Relaxed structures: BeCdNF

In BeCdNF at 5 GPa, every Be atom was replaced by Mg, Mn or Zn. Each began in the structure of BeCdNF, and the atoms and the lattice relaxed at 5 GPa within its symmetry.

BeCdNF (P3m1), at 5 GPa, relaxed in PBEsol (VASP):
{"group": "P3m1", "cell": {"a": 3.371, "c": 5.329}, "sites": [["Be", "1b", "1/3", "2/3", 0.0425], ["Cd", "1c", "2/3", "1/3", 0.4693], ["F", "1c", "2/3", "1/3", 0.919], ["N", "1b", "1/3", "2/3", 0.3242]]}

MgCdNF (P-6m2), at 5 GPa, relaxed in PBEsol (VASP):
{"group": "P-6m2", "cell": {"a": 3.756, "c": 4.548}, "sites": [["Cd", "1c", "1/3", "2/3", 0], ["F", "1d", "1/3", "2/3", 0.5], ["Mg", "1b", 0, 0, 0.5], ["N", "1a", 0, 0, 0]]}

MnCdNF (P-6m2), at 5 GPa, spin-polarized, relaxed in PBEsol (VASP):
{"group": "P-6m2", "cell": {"a": 3.845, "c": 4.433}, "sites": [["Cd", "1c", "1/3", "2/3", 0], ["F", "1d", "1/3", "2/3", 0.5], ["Mn", "1b", 0, 0, 0.5], ["N", "1a", 0, 0, 0]]}

ZnCdNF (P3m1), at 5 GPa, relaxed in PBEsol (VASP):
{"group": "P3m1", "cell": {"a": 3.844, "c": 4.35}, "sites": [["Cd", "1c", "2/3", "1/3", 0.4388], ["F", "1c", "2/3", "1/3", 0.9388], ["N", "1b", "1/3", "2/3", 0.4388], ["Zn", "1b", "1/3", "2/3", 0.9385]]}
